Relaxed structures: MgCuSn

In MgCuSn, every Cu atom was replaced by Zn, Ag or Au. Each began in the structure of MgCuSn, and the atoms and the lattice relaxed within its symmetry.

MgCuSn (F-43m), relaxed in AM05+SOC (VASP):
{"group": "F-43m", "cell": {"a": 6.159}, "sites": [["Cu", "4c", 0.25, 0.25, 0.25], ["Mg", "4a", 0, 0, 0], ["Sn", "4b", 0, 0, 0.5]]}

MgCuSn (F-43m), relaxed in r2SCAN+SOC (our DFT code):
{"group": "F-43m", "cell": {"a": 6.177}, "sites": [["Cu", "4c", 0.25, 0.25, 0.25], ["Mg", "4a", 0, 0, 0], ["Sn", "4b", 0, 0, 0.5]]}

MgZnSn (F-43m), relaxed in r2SCAN (our DFT code):
{"group": "F-43m", "cell": {"a": 6.376}, "sites": [["Mg", "4a", 0, 0, 0], ["Sn", "4b", 0, 0, 0.5], ["Zn", "4c", 0.25, 0.25, 0.25]]}

MgZnSn (F-43m), relaxed in AM05+SOC (VASP):
{"group": "F-43m", "cell": {"a": 6.365}, "sites": [["Mg", "4a", 0, 0, 0], ["Sn", "4b", 0, 0, 0.5], ["Zn", "4c", 0.25, 0.25, 0.25]]}

MgZnSn (F-43m), relaxed in r2SCAN+SOC (our DFT code):
{"group": "F-43m", "cell": {"a": 6.374}, "sites": [["Mg", "4a", 0, 0, 0], ["Sn", "4b", 0, 0, 0.5], ["Zn", "4c", 0.25, 0.25, 0.25]]}

MgAgSn (F-43m), relaxed in AM05+SOC (VASP):
{"group": "F-43m", "cell": {"a": 6.447}, "sites": [["Ag", "4c", 0.25, 0.25, 0.25], ["Mg", "4a", 0, 0, 0], ["Sn", "4b", 0, 0, 0.5]]}

MgAgSn (F-43m), relaxed in r2SCAN+SOC (our DFT code):
{"group": "F-43m", "cell": {"a": 6.476}, "sites": [["Ag", "4c", 0.25, 0.25, 0.25], ["Mg", "4a", 0, 0, 0], ["Sn", "4b", 0, 0, 0.5]]}

MgAuSn (F-43m), relaxed in AM05+SOC (VASP):
{"group": "F-43m", "cell": {"a": 6.405}, "sites": [["Au", "4c", 0.25, 0.25, 0.25], ["Mg", "4a", 0, 0, 0], ["Sn", "4b", 0, 0, 0.5]]}

MgAuSn (F-43m), relaxed in r2SCAN+SOC (our DFT code):
{"group": "F-43m", "cell": {"a": 6.423}, "sites": [["Au", "4c", 0.25, 0.25, 0.25], ["Mg", "4a", 0, 0, 0], ["Sn", "4b", 0, 0, 0.5]]}

MgAuSn (F-43m), held on the lattice of MgCuSn, relaxed in r2SCAN (our DFT code):
{"group": "F-43m", "cell": {"a": 6.179}, "sites": [["Au", "4c", 0.25, 0.25, 0.25], ["Mg", "4a", 0, 0, 0], ["Sn", "4b", 0, 0, 0.5]]}

MgAuSn (F-43m), held on the lattice of MgCuSn, relaxed in AM05+SOC (VASP):
{"group": "F-43m", "cell": {"a": 6.159}, "sites": [["Au", "4c", 0.25, 0.25, 0.25], ["Mg", "4a", 0, 0, 0], ["Sn", "4b", 0, 0, 0.5]]}

MgAuSn (F-43m), held on the lattice of MgCuSn, relaxed in r2SCAN+SOC (our DFT code):
{"group": "F-43m", "cell": {"a": 6.177}, "sites": [["Au", "4c", 0.25, 0.25, 0.25], ["Mg", "4a", 0, 0, 0], ["Sn", "4b", 0, 0, 0.5]]}
